YIn2GaN4 (Pmm2)

This crystal was modelled from ScIn2AlN4 (Pmmm; itself made from ScN by substitution) by rearranging the Sc and In atoms into a pattern of space group Pmm2, then replacing Sc by Y, then replacing Al by Ga.

Method
We optimised the atoms and lattice with plane-wave PBE, keeping the symmetry. For comparison we relaxed it with the machine-learned potential PET-OMat-S.

Computing times, on virtual CPUs of a shared Intel Xeon (Granite Rapids) server
Method | k-points | One run
PBE | 11×8×6 | 2.8 min on 1 CPU
PET-OMat-S | n/a | under 1 s on 1 CPU
One run is the wall time to compute the 8-atom cell from scratch, at fixed geometry with those k-points, plus any analysis of its bands, orbitals and charges, which differs between methods.

A machine-learned potential finds that this structure, once disturbed, distorts and gains at least 137 meV per atom. The density of states is a broadened average over interpolated bands, and can be 20% or more from the value at the Fermi level itself. The orbitals' densities at the program's own Fermi level add up to more than the PBE density of states. Two such values in three are over 10% too low, and some by half.

Structure
Orthorhombic, Pmm2 (No. 25), with a = 3.303 Å, b = 4.739 Å, c = 6.547 Å
N 1b (0, 1/2, 0.006), 1c (1/2, 0, 0.772), 1b (0, 1/2, 0.495), 1c (1/2, 0, 0.231)
Ga 1a (0, 0, 0.999)
In 1a (0, 0, 0.495), 1d (1/2, 1/2, 0.244)
Y 1d (1/2, 1/2, 0.758)

Properties
Property | Method and value
Formation energy (eV/atom) | PBE gives −0.171, PET-OMat-S gives −0.260
Volume per atom (Å³) | PBE gives 12.81, PET-OMat-S gives 12.81
Density of states at E_F (states/eV per atom) | PBE gives 0.06

It has no band gap in PBE, and the states at the Fermi level are mainly N p.

Stability
At 0 K, PET-OMat-S finds it unstable, with imaginary vibration at the zone centre (down to 189i cm⁻¹).